Relaxed structures: PbCdSeTe

One point defect at a time was put into PbCdSeTe: Cd vacancy; Pb vacancy; Li interstitial. The perfect cell has 28 atoms. Its lattice was held, and the atoms relaxed.

A neutral Pb vacancy in PbCdSeTe (R3m), 28-atom cell, relaxed in r2SCAN (VASP):
{"group": "R3", "cell": {"a": 11.456, "c": 21.211}, "sites": [["Cd", "3a", 0, 0, 0.7429], ["Cd", "9b", 0.0407, 0.2353, 0.4106], ["Cd", "9b", 0.1384, 0.7102, 0.7433], ["Pb", "9b", 0.0547, 0.2445, 0.9219], ["Pb", "9b", 0.1424, 0.7202, 0.254], ["Se", "3a", 0, 0, 0.0074], ["Se", "9b", 0.0478, 0.2329, 0.6738], ["Se", "9b", 0.1282, 0.7024, 0.0103], ["Te", "3a", 0, 0, 0.4911], ["Te", "9b", 0.0427, 0.2393, 0.1561], ["Te", "9b", 0.1469, 0.7139, 0.4977]]}

A neutral Pb vacancy in PbCdSeTe (R3m), 28-atom cell, relaxed in PBEsol (GPAW):
{"group": "R3", "cell": {"a": 11.305, "c": 20.813}, "sites": [["Cd", "3a", 0, 0, 0.2567], ["Cd", "9b", 0.043, 0.804, 0.9231], ["Cd", "9b", 0.1373, 0.4303, 0.2554], ["Pb", "9b", 0.0537, 0.8095, 0.4132], ["Pb", "9b", 0.1436, 0.422, 0.7439], ["Se", "3a", 0, 0, 0.992], ["Se", "9b", 0.0371, 0.7973, 0.6562], ["Se", "9b", 0.1477, 0.433, 0.9931], ["Te", "3a", 0, 0, 0.5091], ["Te", "9b", 0.0479, 0.8138, 0.1705], ["Te", "9b", 0.138, 0.4298, 0.5104]]}

A neutral Li interstitial in PbCdSeTe (R3m), 28-atom cell, relaxed in r2SCAN (VASP):
{"group": "R3", "cell": {"a": 11.456, "c": 21.211}, "sites": [["Cd", "3a", 0, 0, 0.0249], ["Cd", "9b", 0.0465, 0.2391, 0.6932], ["Cd", "9b", 0.1287, 0.722, 0.0243], ["Li", "3a", 0, 0, 0.4007], ["Pb", "3a", 0, 0, 0.5441], ["Pb", "9b", 0.0519, 0.2409, 0.2049], ["Pb", "9b", 0.1416, 0.7109, 0.5352], ["Se", "3a", 0, 0, 0.2869], ["Se", "9b", 0.0449, 0.2358, 0.9554], ["Se", "9b", 0.1425, 0.7112, 0.29], ["Te", "3a", 0, 0, 0.7746], ["Te", "9b", 0.049, 0.24, 0.4415], ["Te", "9b", 0.1483, 0.7181, 0.7765]]}

A neutral Li interstitial in PbCdSeTe (R3m), 28-atom cell, relaxed in PBEsol (GPAW):
{"group": "R3", "cell": {"a": 11.305, "c": 20.813}, "sites": [["Cd", "3a", 0, 0, 0.1179], ["Cd", "9b", 0.0552, 0.7979, 0.7852], ["Cd", "9b", 0.1423, 0.4281, 0.1167], ["Li", "3a", 0, 0, 0.7408], ["Pb", "3a", 0, 0, 0.5992], ["Pb", "9b", 0.0432, 0.8075, 0.2737], ["Pb", "9b", 0.1438, 0.4254, 0.6047], ["Se", "3a", 0, 0, 0.8566], ["Se", "9b", 0.0451, 0.8091, 0.5193], ["Se", "9b", 0.1416, 0.4309, 0.8538], ["Te", "3a", 0, 0, 0.3689], ["Te", "9b", 0.051, 0.8149, 0.0338], ["Te", "9b", 0.1407, 0.4239, 0.3681]]}
